Relaxed structures: Ge2SSe

Biaxial strain was applied to Ge2SSe in the (010) plane. Positive strain is tensile. Indices refer to the conventional cell of the ordered crystal (Pmn21). The atoms and the rest of the lattice relaxed, so that the only stress is the imposed one.

Ge2SSe (Pmn21), -1.6% biaxial strain in the (010) plane, relaxed in rev-vdW-DF2 (VASP):
{"group": "Pmn2_1", "cell": {"a": 3.728, "b": 10.879, "c": 4.283}, "sites": [["Ge", "2a", 0, 0.1291, 0.3959], ["Ge", "2a", 0, 0.6231, 0.1209], ["S", "2a", 0, 0.4035, 0.9959], ["Se", "2a", 0, 0.8926, 0.4873]]}

Ge2SSe (Pmn21), -0.8% biaxial strain in the (010) plane, relaxed in rev-vdW-DF2 (VASP):
{"group": "Pmn2_1", "cell": {"a": 3.759, "b": 10.847, "c": 4.318}, "sites": [["Ge", "2a", 0, 0.1293, 0.3943], ["Ge", "2a", 0, 0.6228, 0.1221], ["S", "2a", 0, 0.4032, 0.9933], ["Se", "2a", 0, 0.8929, 0.4902]]}

Ge2SSe (Pmn21), +0.8% biaxial strain in the (010) plane, relaxed in rev-vdW-DF2 (VASP):
{"group": "Pmn2_1", "cell": {"a": 3.819, "b": 10.776, "c": 4.388}, "sites": [["Ge", "2a", 0, 0.1301, 0.3894], ["Ge", "2a", 0, 0.6227, 0.1265], ["S", "2a", 0, 0.403, 0.9894], ["Se", "2a", 0, 0.8933, 0.4947]]}

Ge2SSe (Pmn21), +1.6% biaxial strain in the (010) plane, relaxed in rev-vdW-DF2 (VASP):
{"group": "Pmn2_1", "cell": {"a": 3.85, "b": 10.738, "c": 4.423}, "sites": [["Ge", "2a", 0, 0.1306, 0.3877], ["Ge", "2a", 0, 0.6228, 0.128], ["S", "2a", 0, 0.403, 0.9865], ["Se", "2a", 0, 0.8936, 0.4979]]}

Ge2SSe (Pmn21), +1.6% biaxial strain in the (010) plane, other dimensions held, relaxed in rev-vdW-DF2 (VASP):
{"group": "Pmn2_1", "cell": {"a": 3.85, "b": 10.813, "c": 4.423}, "sites": [["Ge", "2a", 0, 0.1292, 0.3878], ["Ge", "2a", 0, 0.6218, 0.1281], ["S", "2a", 0, 0.4035, 0.9871], ["Se", "2a", 0, 0.8937, 0.497]]}
